Relaxed structures: SnS2

In SnS2, one Sn atom in 8 was replaced by Fe, Ta or Pb. All runs used one cell of 24 atoms, in which the atoms and the lattice relaxed.

SnS2 (I41/amd), relaxed in PBEsol (our DFT code):
{"group": "I4_1/amd", "origin": 2, "cell": {"a": 7.33, "c": 10.35}, "sites": [["S", "16h", 0, 0.0036, 0.7516], ["Sn", "8c", 0, 0, 0]]}

SnS2 (I41/amd), relaxed in vdW-DF3-opt2 (Quantum ESPRESSO):
{"group": "I4_1/amd", "origin": 2, "cell": {"a": 7.373, "c": 10.409}, "sites": [["S", "16h", 0, 0.0019, 0.7507], ["Sn", "8c", 0, 0, 0]]}

Fe substituting for Sn in SnS2 (I41/amd), 1 in 8, spin-polarized, relaxed in PBEsol (our DFT code):
{"group": "P2/m", "cell": {"a": 7.195, "b": 7.332, "c": 10.232, "beta": 91.45}, "sites": [["Fe", "1d", 0.5, 0, 0], ["S", "2m", 0.0061, 0, 0.7475], ["S", "2m", 0.4934, 0, 0.2226], ["S", "2n", 0.0084, 0.5, 0.7523], ["S", "2n", 0.4904, 0.5, 0.2489], ["S", "4o", 0.2506, 0.2514, 0.5019], ["S", "4o", 0.2762, 0.2249, 0.0022], ["Sn", "1a", 0, 0, 0], ["Sn", "1f", 0, 0.5, 0.5], ["Sn", "1h", 0.5, 0.5, 0.5], ["Sn", "4o", 0.2588, 0.2499, 0.7536]]}

Fe substituting for Sn in SnS2 (I41/amd), 1 in 8, spin-polarized, relaxed in r2SCAN (VASP):
{"group": "P2/m", "cell": {"a": 7.265, "b": 7.376, "c": 10.306, "beta": 91.14}, "sites": [["Fe", "1d", 0.5, 0, 0], ["S", "2m", 0.0075, 0, 0.7515], ["S", "2m", 0.4986, 0, 0.2266], ["S", "2n", 0.0109, 0.5, 0.7517], ["S", "2n", 0.4955, 0.5, 0.2512], ["S", "4o", 0.2502, 0.254, 0.5032], ["S", "4o", 0.2719, 0.2269, 0.0007], ["Sn", "1a", 0, 0, 0], ["Sn", "1f", 0, 0.5, 0.5], ["Sn", "1h", 0.5, 0.5, 0.5], ["Sn", "4o", 0.2581, 0.2495, 0.7533]]}

Ta substituting for Sn in SnS2 (I41/amd), 1 in 8, relaxed in PBEsol (our DFT code):
{"group": "P2/m", "cell": {"a": 7.295, "b": 7.318, "c": 10.359, "beta": 90.8}, "sites": [["S", "2m", 0.0092, 0, 0.7462], ["S", "2m", 0.4957, 0, 0.2391], ["S", "2n", 0.0044, 0.5, 0.7484], ["S", "2n", 0.4983, 0.5, 0.2497], ["S", "4o", 0.2507, 0.253, 0.5004], ["S", "4o", 0.2641, 0.2389, 0.0011], ["Sn", "1a", 0, 0, 0], ["Sn", "1f", 0, 0.5, 0.5], ["Sn", "1h", 0.5, 0.5, 0.5], ["Sn", "4o", 0.2536, 0.2508, 0.7494], ["Ta", "1d", 0.5, 0, 0]]}

Ta substituting for Sn in SnS2 (I41/amd), 1 in 8, relaxed in r2SCAN (VASP):
{"group": "P2/m", "cell": {"a": 7.356, "b": 7.369, "c": 10.445, "beta": 90.72}, "sites": [["S", "2m", 0.0118, 0, 0.7476], ["S", "2m", 0.4991, 0, 0.2387], ["S", "2n", 0.0071, 0.5, 0.7469], ["S", "2n", 0.4981, 0.5, 0.7484], ["S", "4o", 0.2509, 0.2558, 0.5019], ["S", "4o", 0.263, 0.237, 0.9991], ["Sn", "1a", 0, 0, 0], ["Sn", "1f", 0, 0.5, 0.5], ["Sn", "1h", 0.5, 0.5, 0.5], ["Sn", "4o", 0.2532, 0.2506, 0.7492], ["Ta", "1d", 0.5, 0, 0]]}

Pb substituting for Sn in SnS2 (I41/amd), 1 in 8, relaxed in PBEsol (our DFT code):
{"group": "P2/m", "cell": {"a": 7.397, "b": 7.329, "c": 10.403, "beta": 90.8}, "sites": [["Pb", "1g", 0.5, 0, 0.5], ["S", "2m", 0.0011, 0, 0.7478], ["S", "2m", 0.4896, 0, 0.7566], ["S", "2n", 0.0012, 0.5, 0.753], ["S", "2n", 0.4905, 0.5, 0.7531], ["S", "4o", 0.2407, 0.2522, 0.5045], ["S", "4o", 0.2498, 0.2546, 0.999], ["Sn", "1b", 0, 0.5, 0], ["Sn", "1c", 0, 0, 0.5], ["Sn", "1e", 0.5, 0.5, 0], ["Sn", "4o", 0.2455, 0.2498, 0.7519]]}

Pb substituting for Sn in SnS2 (I41/amd), 1 in 8, relaxed in vdW-DF3-opt2 (Quantum ESPRESSO):
{"group": "P2/m", "cell": {"a": 7.438, "b": 7.375, "c": 10.46, "beta": 90.74}, "sites": [["Pb", "1g", 0.5, 0, 0.5], ["S", "2m", 0.0003, 0, 0.2514], ["S", "2m", 0.4917, 0, 0.7577], ["S", "2n", 0.0003, 0.5, 0.2479], ["S", "2n", 0.4927, 0.5, 0.752], ["S", "4o", 0.2407, 0.2541, 0.5034], ["S", "4o", 0.2498, 0.253, 0.9997], ["Sn", "1b", 0, 0.5, 0], ["Sn", "1c", 0, 0, 0.5], ["Sn", "1e", 0.5, 0.5, 0], ["Sn", "4o", 0.2459, 0.2499, 0.7517]]}

Pb substituting for Sn in SnS2 (I41/amd), 1 in 8, relaxed in r2SCAN (VASP):
{"group": "P2/m", "cell": {"a": 7.449, "b": 7.382, "c": 10.48, "beta": 90.77}, "sites": [["Pb", "1g", 0.5, 0, 0.5], ["S", "2m", 0.0037, 0, 0.7465], ["S", "2m", 0.4871, 0, 0.7554], ["S", "2n", 0.0038, 0.5, 0.7544], ["S", "2n", 0.4882, 0.5, 0.7544], ["S", "4o", 0.2408, 0.2496, 0.5059], ["S", "4o", 0.2496, 0.2572, 0.9977], ["Sn", "1b", 0, 0.5, 0], ["Sn", "1c", 0, 0, 0.5], ["Sn", "1e", 0.5, 0.5, 0], ["Sn", "4o", 0.2456, 0.2498, 0.752]]}
